Relaxed structures: V2O5

In V2O5, one V atom in 8 was replaced by As or Se. All runs used one cell of 28 atoms, in which the atoms and the lattice relaxed.

V2O5 (C2/c), relaxed in PBE0:
{"group": "C2/c", "cell": {"a": 11.759, "b": 4.643, "c": 5.392, "beta": 103.74}, "sites": [["O", "4e", 0, 0.1202, 0.75], ["O", "8f", 0.1103, 0.4358, 0.4872], ["O", "8f", 0.2038, 0.0656, 0.1324], ["V", "8f", 0.1419, 0.239, 0.7375]]}

As substituting for V in V2O5 (C2/c), 1 in 8, relaxed in HSE06:
28
Lattice="5.9099 2.2992 0.0431 -1.2641 4.734 5.2003 -1.2225 -4.5686 5.0599" pbc="T T T"
V 3.851 1.284 1.337
O 5.556 1.795 1.289
O 3.075 2.656 1.922
O 0.715 2.122 2.512
O 3.929 0.285 2.635
O 1.602 -0.252 3.223
V 3.452 -1.142 3.832
O -0.916 0.631 3.847
V 0.753 1.124 3.808
V 3.268 3.511 3.965
O 2.422 2.061 4.489
O 0.093 -1.921 5.017
O 3.41 -0.28 5.152
O 0.034 2.691 5.159
O 3.35 4.367 5.289
O 1.039 0.422 5.795
O 0.978 5.117 5.791
V 0.037 -1.005 6.361
O 4.366 1.864 6.382
V 2.574 1.322 6.453
V -0.058 3.449 6.558
O 1.846 2.722 7.074
O -0.566 2.165 7.669
O 2.742 0.394 7.753
O 0.394 -0.172 8.382
O -2.088 0.695 8.977
As -0.375 1.229 9.159
O 1.181 2.103 9.617

As substituting for V in V2O5 (C2/c), 1 in 8, relaxed in PBEsol:
28
Lattice="5.9392 2.3063 0.0367 -1.2402 4.658 5.1027 -1.2275 -4.5998 5.0532" pbc="T T T"
V 3.919 1.256 1.31
O 5.598 1.807 1.295
O 3.062 2.662 1.89
O 0.714 2.076 2.445
O 3.975 0.272 2.643
O 1.645 -0.303 3.208
V 3.435 -1.174 3.807
V 0.756 1.11 3.777
O 5.013 2.871 3.836
V 3.309 3.457 3.871
O 2.441 2.008 4.425
O 0.104 -1.988 4.949
O 0.079 2.592 5.035
O 3.408 -0.264 5.155
O 3.366 4.367 5.215
O 1.001 5.024 5.724
O 1.051 0.364 5.754
V 0.109 -1.034 6.336
O -1.529 -0.468 6.298
V 2.69 1.256 6.372
V 0.015 3.368 6.474
O 1.862 2.674 6.979
O -0.559 2.064 7.543
O 2.778 0.319 7.707
O 0.399 -0.272 8.287
O -2.1 0.556 8.874
As -0.4 1.156 9.085
O 1.22 2.006 9.505

As substituting for V in V2O5 (C2/c), 1 in 8, relaxed in r2SCAN:
28
Lattice="5.9377 2.3057 0.0293 -1.254 4.6762 5.1307 -1.2337 -4.5983 5.065" pbc="T T T"
V 3.901 1.26 1.32
O 5.592 1.811 1.285
O 3.066 2.662 1.891
O 0.703 2.079 2.448
O 3.968 0.286 2.654
O 1.629 -0.293 3.212
V 3.441 -1.17 3.823
V 0.744 1.112 3.777
O 5.006 2.875 3.842
V 3.291 3.47 3.9
O 2.434 2.018 4.438
O 0.096 -1.975 4.955
O 0.055 2.619 5.059
O 3.411 -0.284 5.171
O 3.366 4.355 5.246
O 0.991 5.052 5.735
O 1.039 0.371 5.773
V 0.082 -1.034 6.339
O -1.541 -0.457 6.313
V 2.659 1.269 6.404
V -0.019 3.38 6.496
O 1.855 2.686 7.003
O -0.568 2.076 7.577
O 2.77 0.346 7.738
O 0.385 -0.247 8.325
O -2.103 0.584 8.912
As -0.406 1.172 9.111
O 1.2 2.023 9.533

As substituting for V in V2O5 (C2/c), 1 in 8, relaxed in r2SCAN+rVV10:
28
Lattice="5.9256 2.2983 0.0164 -1.2575 4.6482 5.0905 -1.2409 -4.5865 5.0389" pbc="T T T"
V 3.9 1.253 1.307
O 5.581 1.82 1.266
O 3.051 2.66 1.87
O 0.69 2.053 2.406
O 3.966 0.293 2.649
O 1.628 -0.307 3.191
V 0.734 1.102 3.744
V 3.422 -1.173 3.799
O 4.987 2.843 3.803
V 3.283 3.447 3.864
O 2.42 1.996 4.398
O 0.084 -1.971 4.904
O 0.046 2.606 4.994
O 3.396 -0.29 5.154
O 3.353 4.33 5.216
O 1.027 0.368 5.733
O 0.979 5.022 5.693
V 0.078 -1.032 6.295
O -1.547 -0.449 6.277
V 2.656 1.257 6.359
V -0.022 3.357 6.439
O 1.837 2.677 6.945
O -0.583 2.045 7.503
O 2.756 0.342 7.701
O 0.367 -0.266 8.265
O -2.117 0.553 8.85
As -0.43 1.155 9.045
O 1.181 1.995 9.461

Se substituting for V in V2O5 (C2/c), 1 in 8, spin-polarized, relaxed in HSE06:
28
Lattice="5.8891 2.3435 0.0331 -1.2387 4.7453 5.4266 -1.2458 -4.6096 5.3016" pbc="T T T"
O 2.22 0.265 0.831
V 3.892 1.26 1.429
O 5.555 1.779 1.37
O 3.02 2.671 1.995
O 3.954 0.337 2.739
O 0.714 2.046 2.677
O 1.623 -0.254 3.478
V 0.835 1.216 4.026
V 3.224 -1.074 4.109
O -0.919 0.661 4.104
V 3.342 3.553 4.142
O 2.546 -2.492 4.673
O 2.413 2.107 4.669
O 0.02 -1.854 5.295
O 0.087 2.744 5.332
O 3.381 -0.202 5.431
O 3.298 4.48 5.438
O 1.019 0.396 6.08
V 0.161 -1.027 6.617
V 0.138 3.581 6.692
V 2.657 1.312 6.807
O 4.314 1.853 6.759
O 1.795 2.702 7.346
O -0.634 2.087 7.859
O 2.679 0.358 8.118
O 0.283 -0.244 8.713
Se -0.572 1.14 9.193
O -2.143 0.562 9.309

Se substituting for V in V2O5 (C2/c), 1 in 8, spin-polarized, relaxed in PBEsol (doubtful):
28
Lattice="5.9324 2.3379 0.0331 -1.2225 4.6726 5.2125 -1.2416 -4.6308 5.1702" pbc="T T T"
O 2.24 0.296 0.798
O 5.611 1.798 1.344
V 3.935 1.246 1.357
O 3.049 2.671 1.939
O 0.726 2.042 2.526
O 4.003 0.299 2.697
O 1.65 -0.316 3.33
V 3.315 -1.137 3.936
O -0.917 0.579 3.926
V 0.787 1.15 3.889
V 3.342 3.48 3.959
O 2.557 -2.582 4.549
O 2.45 2.041 4.52
O 0.034 -1.934 5.077
O 0.122 2.636 5.129
O 3.398 -0.218 5.281
O 3.34 4.427 5.291
O 1.045 0.356 5.884
V 0.153 -1.059 6.454
V 2.711 1.252 6.549
O 4.387 1.833 6.524
V 0.144 3.511 6.517
O 1.838 2.66 7.134
O -0.61 2.028 7.619
O 2.748 0.292 7.88
O 0.346 -0.314 8.441
O -2.12 0.472 9.026
Se -0.505 1.135 9.036

Se substituting for V in V2O5 (C2/c), 1 in 8, spin-polarized, relaxed in r2SCAN:
28
Lattice="5.9267 2.3456 0.0261 -1.2402 4.7187 5.3129 -1.2543 -4.6268 5.2265" pbc="T T T"
O 2.239 0.29 0.815
V 3.925 1.26 1.387
O 5.604 1.808 1.354
O 3.041 2.684 1.961
O 0.712 2.043 2.577
O 3.994 0.33 2.726
O 1.636 -0.295 3.39
V 0.796 1.183 3.947
V 3.269 -1.104 4.013
O -0.921 0.608 4.009
V 3.346 3.526 4.046
O 2.563 -2.542 4.606
O 2.437 2.079 4.585
O 0.004 -1.88 5.157
O 0.096 2.702 5.205
O 3.394 -0.211 5.358
O 3.331 4.457 5.374
O 1.027 0.385 5.967
V 0.146 -1.047 6.513
O 4.351 1.863 6.629
V 0.134 3.559 6.591
V 2.684 1.292 6.665
O 1.812 2.697 7.233
O -0.636 2.04 7.698
O 2.713 0.334 7.999
O 0.298 -0.287 8.569
Se -0.559 1.122 9.075
O -2.146 0.508 9.153

Se substituting for V in V2O5 (C2/c), 1 in 8, spin-polarized, relaxed in r2SCAN+rVV10:
28
Lattice="5.9163 2.3338 0.0129 -1.2478 4.6898 5.244 -1.2603 -4.6124 5.1714" pbc="T T T"
O 2.236 0.302 0.791
O 5.594 1.817 1.33
V 3.92 1.256 1.365
O 3.03 2.681 1.932
O 0.7 2.027 2.516
O 3.989 0.332 2.709
O 1.627 -0.311 3.335
V 0.777 1.164 3.887
V 3.27 -1.12 3.955
O -0.929 0.58 3.951
V 3.329 3.498 3.988
O 2.544 -2.562 4.542
O 2.422 2.051 4.525
O -0.013 -1.877 5.066
O 0.08 2.682 5.122
O 3.377 -0.229 5.306
O 3.325 4.42 5.325
O 1.014 0.382 5.891
V 0.128 -1.047 6.432
O 4.334 1.862 6.532
V 0.116 3.539 6.511
V 2.672 1.281 6.576
O 1.798 2.69 7.146
O -0.649 2.014 7.594
O 2.702 0.333 7.915
O 0.289 -0.3 8.472
Se -0.565 1.117 8.987
O -2.155 0.486 9.051

Se substituting for V in V2O5 (C2/c), 1 in 8, spin-polarized, relaxed in PBE0:
28
Lattice="5.8872 2.3422 0.0315 -1.2406 4.7448 5.4259 -1.2464 -4.6081 5.3003" pbc="T T T"
O 2.22 0.266 0.831
V 3.889 1.259 1.43
O 5.552 1.78 1.368
O 3.018 2.67 1.995
O 3.953 0.338 2.741
O 0.713 2.044 2.673
O 1.621 -0.255 3.477
V 0.839 1.217 4.023
V 3.222 -1.075 4.11
O -0.921 0.66 4.104
V 3.344 3.553 4.142
O 2.543 -2.492 4.671
O 2.41 2.104 4.668
O 0.017 -1.851 5.29
O 0.084 2.746 5.328
O 3.379 -0.204 5.432
O 3.296 4.479 5.438
O 1.017 0.396 6.078
V 0.16 -1.027 6.613
V 0.134 3.582 6.688
V 2.654 1.313 6.806
O 4.31 1.854 6.756
O 1.792 2.703 7.344
O -0.637 2.086 7.852
O 2.675 0.359 8.119
O 0.279 -0.244 8.711
Se -0.576 1.138 9.186
O -2.146 0.56 9.307
